Relaxed structures: YB2

Superlattices of YB2 and ZrB2 were built with (0001) interfaces. Each has n planes of Y and then n of Zr, and n was varied. Each stands free: its atoms and lattice relaxed, so the two kinds of layer share one in-plane lattice. The two pure crystals are given unstrained, in the same structure.

YB2 (P6/mmm), relaxed in HSE12s (our DFT code):
{"group": "P6/mmm", "cell": {"a": 3.288, "c": 3.847}, "sites": [["B", "2d", "1/3", "2/3", 0.5], ["Y", "1a", 0, 0, 0]]}

YB2 (P6/mmm), relaxed in optB88-vdW (SIESTA):
{"group": "P6/mmm", "cell": {"a": 3.307, "c": 3.847}, "sites": [["B", "2d", "1/3", "2/3", 0.5], ["Y", "1a", 0, 0, 0]]}

YZrB4 (P6/mmm), 1 + 1 superlattice, relaxed in r2SCAN (our DFT code):
{"group": "P6/mmm", "cell": {"a": 3.219, "c": 7.449}, "sites": [["B", "4h", "1/3", "2/3", 0.2352], ["Y", "1b", 0, 0, 0.5], ["Zr", "1a", 0, 0, 0]]}

YZrB4 (P6/mmm), 1 + 1 superlattice, relaxed in PBEsol (our DFT code):
{"group": "P6/mmm", "cell": {"a": 3.201, "c": 7.357}, "sites": [["B", "4h", "1/3", "2/3", 0.2351], ["Y", "1b", 0, 0, 0.5], ["Zr", "1a", 0, 0, 0]]}

YZrB4 (P6/mmm), 1 + 1 superlattice, relaxed in rev-vdW-DF2 (Quantum ESPRESSO):
{"group": "P6/mmm", "cell": {"a": 3.214, "c": 7.413}, "sites": [["B", "4h", "1/3", "2/3", 0.2354], ["Y", "1b", 0, 0, 0.5], ["Zr", "1a", 0, 0, 0]]}

YZrB4 (P6/mmm), 1 + 1 superlattice, relaxed in TM (VASP):
{"group": "P6/mmm", "cell": {"a": 3.208, "c": 7.365}, "sites": [["B", "4h", "1/3", "2/3", 0.2356], ["Y", "1b", 0, 0, 0.5], ["Zr", "1a", 0, 0, 0]]}

YZrB4 (P6/mmm), 1 + 1 superlattice, relaxed in r2SCAN+rVV10 (VASP):
{"group": "P6/mmm", "cell": {"a": 3.216, "c": 7.435}, "sites": [["B", "4h", "1/3", "2/3", 0.2353], ["Y", "1b", 0, 0, 0.5], ["Zr", "1a", 0, 0, 0]]}

YZrB4 (P6/mmm), 1 + 1 superlattice, relaxed in HSE06 (our DFT code):
{"group": "P6/mmm", "cell": {"a": 3.211, "c": 7.4}, "sites": [["B", "4h", "1/3", "2/3", 0.235], ["Y", "1b", 0, 0, 0.5], ["Zr", "1a", 0, 0, 0]]}

YZrB4 (P6/mmm), 1 + 1 superlattice, relaxed in HSE12s (our DFT code):
{"group": "P6/mmm", "cell": {"a": 3.208, "c": 7.401}, "sites": [["B", "4h", "1/3", "2/3", 0.235], ["Y", "1b", 0, 0, 0.5], ["Zr", "1a", 0, 0, 0]]}

YZrB4 (P6/mmm), 1 + 1 superlattice, relaxed in optB88-vdW (SIESTA):
{"group": "P6/mmm", "cell": {"a": 3.231, "c": 7.425}, "sites": [["B", "4h", "1/3", "2/3", 0.236], ["Y", "1b", 0, 0, 0.5], ["Zr", "1a", 0, 0, 0]]}

YZrB4 (P6/mmm), 2 + 2 superlattice, relaxed in r2SCAN (our DFT code):
{"group": "P6/mmm", "cell": {"a": 3.223, "c": 14.866}, "sites": [["B", "2c", "1/3", "2/3", 0], ["B", "2d", "1/3", "2/3", 0.5], ["B", "4h", "1/3", "2/3", 0.2363], ["Y", "2e", 0, 0, 0.3692], ["Zr", "2e", 0, 0, 0.1178]]}

YZrB4 (P6/mmm), 2 + 2 superlattice, relaxed in PBEsol (our DFT code):
{"group": "P6/mmm", "cell": {"a": 3.204, "c": 14.701}, "sites": [["B", "2c", "1/3", "2/3", 0], ["B", "2d", "1/3", "2/3", 0.5], ["B", "4h", "1/3", "2/3", 0.2361], ["Y", "2e", 0, 0, 0.369], ["Zr", "2e", 0, 0, 0.1179]]}

YZrB4 (P6/mmm), 2 + 2 superlattice, relaxed in r2SCAN+rVV10 (VASP):
{"group": "P6/mmm", "cell": {"a": 3.22, "c": 14.839}, "sites": [["B", "2c", "1/3", "2/3", 0], ["B", "2d", "1/3", "2/3", 0.5], ["B", "4h", "1/3", "2/3", 0.2364], ["Y", "2e", 0, 0, 0.3692], ["Zr", "2e", 0, 0, 0.1178]]}

YZrB4 (P6/mmm), 2 + 2 superlattice, relaxed in HSE12s (our DFT code):
{"group": "P6/mmm", "cell": {"a": 3.212, "c": 14.767}, "sites": [["B", "2c", "1/3", "2/3", 0], ["B", "2d", "1/3", "2/3", 0.5], ["B", "4h", "1/3", "2/3", 0.2361], ["Y", "2e", 0, 0, 0.3692], ["Zr", "2e", 0, 0, 0.1176]]}

ZrB2 (P6/mmm), relaxed in HSE12s (our DFT code):
{"group": "P6/mmm", "cell": {"a": 3.157, "c": 3.522}, "sites": [["B", "2d", "1/3", "2/3", 0.5], ["Zr", "1a", 0, 0, 0]]}
